Relaxed structures: ZrRu

In ZrRu, every Zr atom was replaced by Sc or Ti. Each began in the structure of ZrRu, and the atoms and the lattice relaxed within its symmetry.

ZrRu (Pm-3m), relaxed in r2SCAN (VASP):
{"group": "Pm-3m", "cell": {"a": 3.261}, "sites": [["Ru", "1a", 0, 0, 0], ["Zr", "1b", 0.5, 0.5, 0.5]]}

TiRu (Pm-3m), held on the lattice of ZrRu, relaxed in r2SCAN (VASP):
{"group": "Pm-3m", "cell": {"a": 3.261}, "sites": [["Ru", "1a", 0, 0, 0], ["Ti", "1b", 0.5, 0.5, 0.5]]}

TiRu (Pm-3m), held on the lattice of ZrRu, relaxed in rSCAN (GPAW):
{"group": "Pm-3m", "cell": {"a": 3.255}, "sites": [["Ru", "1a", 0, 0, 0], ["Ti", "1b", 0.5, 0.5, 0.5]]}
